Relaxed structures: Cd4Te3Se

Biaxial strain was applied to Cd4Te3Se in the (111) plane. Positive strain is tensile. The atoms and the rest of the lattice relaxed, so that the only stress is the imposed one.

Cd4Te3Se (P-43m), -1% biaxial strain in the (111) plane, relaxed in PBE (VASP):
{"group": "R3m", "cell": {"a": 9.122, "c": 11.375}, "sites": [["Cd", "3a", 0, 0, 0.0104], ["Cd", "9b", 0.0109, 0.5054, 0.9981], ["Se", "3a", 0, 0, 0.2494], ["Te", "9b", 0.1669, 0.3338, 0.582]]}

Cd4Te3Se (P-43m), -0.5% biaxial strain in the (111) plane, relaxed in PBE (VASP):
{"group": "R3m", "cell": {"a": 9.168, "c": 11.33}, "sites": [["Cd", "3a", 0, 0, 0.5094], ["Cd", "9b", 0.0111, 0.5056, 0.4976], ["Se", "3a", 0, 0, 0.7497], ["Te", "9b", 0.1668, 0.3336, 0.0827]]}

Cd4Te3Se (P-43m), +0.5% biaxial strain in the (111) plane, relaxed in PBE (VASP):
{"group": "R3m", "cell": {"a": 9.26, "c": 11.24}, "sites": [["Cd", "3a", 0, 0, 0.4925], ["Cd", "9b", 0.1724, 0.3449, 0.8366], ["Se", "3a", 0, 0, 0.2498], ["Te", "9b", 0.1668, 0.3336, 0.5827]]}

Cd4Te3Se (P-43m), +1% biaxial strain in the (111) plane, relaxed in PBE (VASP):
{"group": "R3m", "cell": {"a": 9.306, "c": 11.196}, "sites": [["Cd", "3a", 0, 0, 0.9934], ["Cd", "9b", 0.1725, 0.345, 0.337], ["Se", "3a", 0, 0, 0.7495], ["Te", "9b", 0.1669, 0.3338, 0.082]]}

Cd4Te3Se (P-43m), +1% biaxial strain in the (111) plane, other dimensions held, relaxed in PBE (VASP):
{"group": "R3m", "cell": {"a": 9.306, "c": 11.285}, "sites": [["Cd", "3a", 0, 0, 0.9925], ["Cd", "9b", 0.1724, 0.3447, 0.3366], ["Se", "3a", 0, 0, 0.7497], ["Te", "9b", 0.1668, 0.3335, 0.0826]]}
